Relaxed structures: In2NAs

In strained In2NAs, one N atom in 7 was replaced by C or O. All runs used one cell of 28 atoms, in which the atoms and the lattice normal to the strained plane relaxed.

In2NAs (R3m), under -2% of biaxial strain in the (0001) plane (on the ordered crystal's own axes), relaxed in PBEsol (CP2K):
{"group": "R3m", "cell": {"a": 3.847, "c": 20.081}, "sites": [["As", "3a", 0, 0, 0.0046], ["In", "3a", 0, 0, 0.138], ["In", "3a", 0, 0, 0.6078], ["N", "3a", 0, 0, 0.4995]]}

C substituting for N in In2NAs (R3m), under -2% of biaxial strain in the (0001) plane (on the ordered crystal's own axes), 1 in 7, relaxed in PBE (our DFT code):
{"group": "R3", "cell": {"a": 10.178, "c": 20.375}, "sites": [["As", "3a", 0, 0, 0.1474], ["As", "9b", 0.0463, 0.2375, 0.8154], ["As", "9b", 0.1408, 0.7156, 0.1472], ["C", "3a", 0, 0, 0.6431], ["In", "3a", 0, 0, 0.2803], ["In", "3a", 0, 0, 0.7505], ["In", "9b", 0.0481, 0.2372, 0.417], ["In", "9b", 0.0482, 0.2388, 0.9473], ["In", "9b", 0.1443, 0.717, 0.7496], ["In", "9b", 0.1454, 0.7138, 0.2807], ["N", "9b", 0.0467, 0.2361, 0.3098], ["N", "9b", 0.1437, 0.7136, 0.6426]]}

C substituting for N in In2NAs (R3m), under -2% of biaxial strain in the (0001) plane (on the ordered crystal's own axes), 1 in 7, relaxed in r2SCAN (our DFT code):
{"group": "R3", "cell": {"a": 10.178, "c": 19.97}, "sites": [["As", "3a", 0, 0, 0.1469], ["As", "9b", 0.0465, 0.2377, 0.815], ["As", "9b", 0.141, 0.7157, 0.1465], ["C", "3a", 0, 0, 0.6429], ["In", "3a", 0, 0, 0.2802], ["In", "3a", 0, 0, 0.7518], ["In", "9b", 0.0482, 0.2388, 0.9472], ["In", "9b", 0.0484, 0.2376, 0.4179], ["In", "9b", 0.1443, 0.7169, 0.7505], ["In", "9b", 0.1452, 0.7138, 0.2805], ["N", "9b", 0.0463, 0.2358, 0.3096], ["N", "9b", 0.144, 0.7135, 0.6424]]}

C substituting for N in In2NAs (R3m), under -2% of biaxial strain in the (0001) plane (on the ordered crystal's own axes), 1 in 7, relaxed in PBEsol (CP2K):
{"group": "R3", "cell": {"a": 10.178, "c": 20.174}, "sites": [["As", "3a", 0, 0, 0.1473], ["As", "9b", 0.046, 0.2374, 0.8154], ["As", "9b", 0.1407, 0.7161, 0.1472], ["C", "3a", 0, 0, 0.6426], ["In", "3a", 0, 0, 0.2807], ["In", "3a", 0, 0, 0.7505], ["In", "9b", 0.0483, 0.2391, 0.9478], ["In", "9b", 0.0484, 0.237, 0.4171], ["In", "9b", 0.1445, 0.7174, 0.7495], ["In", "9b", 0.1455, 0.7138, 0.2812], ["N", "9b", 0.047, 0.2362, 0.3094], ["N", "9b", 0.1437, 0.7138, 0.642]]}

O substituting for N in In2NAs (R3m), under -2% of biaxial strain in the (0001) plane (on the ordered crystal's own axes), 1 in 7, relaxed in PBE (our DFT code):
{"group": "R3", "cell": {"a": 10.178, "c": 20.313}, "sites": [["As", "3a", 0, 0, 0.1478], ["As", "9b", 0.0502, 0.241, 0.8135], ["As", "9b", 0.1442, 0.7134, 0.1478], ["In", "3a", 0, 0, 0.2808], ["In", "3a", 0, 0, 0.7523], ["In", "9b", 0.0451, 0.2368, 0.9466], ["In", "9b", 0.0475, 0.2389, 0.4171], ["In", "9b", 0.1358, 0.7162, 0.2804], ["In", "9b", 0.1412, 0.7105, 0.7505], ["N", "9b", 0.0458, 0.2369, 0.3097], ["N", "9b", 0.1428, 0.7117, 0.6429], ["O", "3a", 0, 0, 0.6437]]}

O substituting for N in In2NAs (R3m), under -2% of biaxial strain in the (0001) plane (on the ordered crystal's own axes), 1 in 7, relaxed in r2SCAN (our DFT code):
{"group": "R3", "cell": {"a": 10.178, "c": 19.823}, "sites": [["As", "3a", 0, 0, 0.1473], ["As", "9b", 0.0499, 0.24, 0.8125], ["As", "9b", 0.1443, 0.7132, 0.1472], ["In", "3a", 0, 0, 0.2805], ["In", "3a", 0, 0, 0.7529], ["In", "9b", 0.0449, 0.2367, 0.9463], ["In", "9b", 0.0473, 0.2389, 0.4186], ["In", "9b", 0.1343, 0.7166, 0.2797], ["In", "9b", 0.1413, 0.7107, 0.7521], ["N", "9b", 0.0464, 0.2374, 0.3094], ["N", "9b", 0.1423, 0.7119, 0.6428], ["O", "3a", 0, 0, 0.6433]]}

O substituting for N in In2NAs (R3m), under -2% of biaxial strain in the (0001) plane (on the ordered crystal's own axes), 1 in 7, relaxed in PBEsol (CP2K):
{"group": "R3", "cell": {"a": 10.178, "c": 20.103}, "sites": [["As", "3a", 0, 0, 0.148], ["As", "9b", 0.0504, 0.2405, 0.8134], ["As", "9b", 0.1442, 0.7133, 0.1479], ["In", "3a", 0, 0, 0.2814], ["In", "3a", 0, 0, 0.7515], ["In", "9b", 0.0451, 0.2367, 0.947], ["In", "9b", 0.0474, 0.2391, 0.4173], ["In", "9b", 0.1363, 0.7162, 0.2811], ["In", "9b", 0.1411, 0.7103, 0.7506], ["N", "9b", 0.0454, 0.2365, 0.3092], ["N", "9b", 0.1429, 0.7115, 0.6424], ["O", "3a", 0, 0, 0.6424]]}
